Relaxed structures: Y3IrAg2

Films of Y3IrAg2 with (10-10) faces were cut to different thicknesses. Each has the bulk's composition, and bare surfaces. Indices refer to the conventional cell of the ordered crystal (P-3m1). On the cubic axes of the simpler crystal in which Ag and Ir aren't told apart, (10-10) is of the type {211}. The in-plane lattice was held at the bulk's, and all atoms relaxed.

Y3IrAg2 (P-3m1), relaxed in r2SCAN (VASP):
{"group": "P-3m1", "cell": {"a": 4.994, "c": 6.177}, "sites": [["Ag", "2d", "1/3", "2/3", 0.8515], ["Ir", "1b", 0, 0, 0.5], ["Y", "1a", 0, 0, 0], ["Y", "2d", "1/3", "2/3", 0.3535]]}

The (10-10) surface of Y3IrAg2 (P-3m1), 4.3 Å film, relaxed in r2SCAN (VASP):
6
Lattice="4.9944 0 0 0 6.1777 0 0 0 15.8542" pbc="T T F"
Y 0 2.305 6.497
Ag 0 5.28 6.71
Y 2.497 0 7.927
Ir 2.497 3.089 7.927
Ag 0 0.898 9.144
Y 0 3.873 9.357

The (10-10) surface of Y3IrAg2 (P-3m1), 4.3 Å film, relaxed in PBEsol (VASP):
6
Lattice="4.9432 0 0 0 6.0955 0 0 0 15.8542" pbc="T T F"
Y 0 2.262 6.507
Ag 0 5.196 6.728
Y 2.472 0 7.927
Ir 2.472 3.048 7.927
Ag 0 0.899 9.126
Y 0 3.834 9.347

The (10-10) surface of Y3IrAg2 (P-3m1), 8.6 Å film, relaxed in r2SCAN (VASP):
12
Lattice="4.9944 0 0 0 6.1777 0 0 0 20.1354" pbc="T T F"
Ag 0 5.425 6.535
Y 0 2.379 6.557
Y 2.497 6.16 7.824
Ir 2.497 2.961 8.054
Ag 0 0.991 9.304
Y 0 4.077 9.393
Y 2.497 2.1 10.743
Ag 2.497 5.186 10.831
Ir 0 3.217 12.081
Y 0 0.018 12.311
Ag 2.497 0.753 13.6
Y 2.497 3.799 13.578

The (10-10) surface of Y3IrAg2 (P-3m1), 8.6 Å film, relaxed in PBEsol (VASP):
12
Lattice="4.9432 0 0 0 6.0955 0 0 0 20.1354" pbc="T T F"
Y 0 2.334 6.584
Ag 0 5.335 6.593
Y 2.472 6.081 7.857
Ir 2.472 2.924 8.073
Ag 0 0.98 9.308
Y 0 4.022 9.39
Y 2.472 2.074 10.745
Ag 2.472 5.116 10.827
Ir 0 3.171 12.062
Y 0 0.015 12.278
Ag 2.472 0.76 13.543
Y 2.472 3.762 13.552

The (10-10) surface of Y3IrAg2 (P-3m1), 12.8 Å film, relaxed in r2SCAN (VASP):
18
Lattice="4.9944 0 0 0 6.1777 0 0 0 24.4167" pbc="T T F"
Y 0 2.353 6.534
Ag 0 5.39 6.55
Y 2.497 6.17 7.796
Ir 2.497 2.943 8.058
Ag 0 0.962 9.264
Y 0 4.022 9.374
Ag 2.497 5.265 10.692
Y 2.497 2.15 10.782
Y 0 0 12.208
Ir 0 3.089 12.208
Y 2.497 4.028 13.635
Ag 2.497 0.913 13.724
Y 0 2.155 15.043
Ag 0 5.216 15.152
Ir 2.497 3.235 16.358
Y 2.497 0.008 16.621
Ag 0 0.788 17.866
Y 0 3.825 17.883

The (10-10) surface of Y3IrAg2 (P-3m1), 12.8 Å film, relaxed in PBEsol (VASP):
18
Lattice="4.9432 0 0 0 6.0955 0 0 0 24.4167" pbc="T T F"
Y 0 2.31 6.586
Ag 0 5.303 6.622
Y 2.472 6.083 7.843
Ir 2.472 2.9 8.1
Ag 0 0.95 9.289
Y 0 3.971 9.399
Ag 2.472 5.198 10.707
Y 2.472 2.12 10.8
Y 0 0 12.208
Ir 0 3.048 12.208
Y 2.472 3.975 13.617
Ag 2.472 0.898 13.709
Y 0 2.124 15.018
Ag 0 5.145 15.128
Ir 2.472 3.195 16.316
Y 2.472 0.012 16.574
Ag 0 0.792 17.795
Y 0 3.786 17.831

The (10-10) surface of Y3IrAg2 (P-3m1), 17.1 Å film, relaxed in r2SCAN (VASP):
24
Lattice="4.9944 0 0 0 6.1777 0 0 0 28.6979" pbc="T T F"
Y 0 2.357 6.507
Ag 0 5.392 6.53
Y 2.497 6.168 7.777
Ir 2.497 2.95 8.028
Ag 0 0.965 9.227
Y 0 4.025 9.352
Y 2.497 2.142 10.747
Ag 2.497 5.247 10.687
Y 0 0.006 12.171
Ir 0 3.093 12.213
Y 2.497 3.99 13.62
Ag 2.497 0.913 13.661
Ag 0 5.265 15.037
Y 0 2.188 15.078
Ir 2.497 3.085 16.485
Y 2.497 6.172 16.527
Ag 0 0.93 18.011
Y 0 4.035 17.951
Y 2.497 2.153 19.346
Ag 2.497 5.213 19.471
Ir 0 3.228 20.67
Y 0 0.01 20.921
Ag 2.497 0.786 22.168
Y 2.497 3.821 22.191

The (10-10) surface of Y3IrAg2 (P-3m1), 17.1 Å film, relaxed in PBEsol (VASP):
24
Lattice="4.9432 0 0 0 6.0955 0 0 0 28.6979" pbc="T T F"
Y 0 2.322 6.579
Ag 0 5.313 6.628
Y 2.472 6.091 7.849
Ir 2.472 2.915 8.094
Ag 0 0.962 9.272
Y 0 3.98 9.397
Ag 2.472 5.186 10.723
Y 2.472 2.119 10.79
Y 0 0.01 12.188
Ir 0 3.058 12.234
Y 2.472 3.939 13.63
Ag 2.472 0.892 13.673
Ag 0 5.204 15.025
Y 0 2.156 15.068
Ir 2.472 3.037 16.464
Y 2.472 6.086 16.51
Y 0 3.976 17.908
Ag 0 0.909 17.975
Y 2.472 2.116 19.301
Ag 2.472 5.133 19.426
Ir 0 3.181 20.604
Y 0 0.004 20.849
Ag 2.472 0.783 22.07
Y 2.472 3.773 22.119
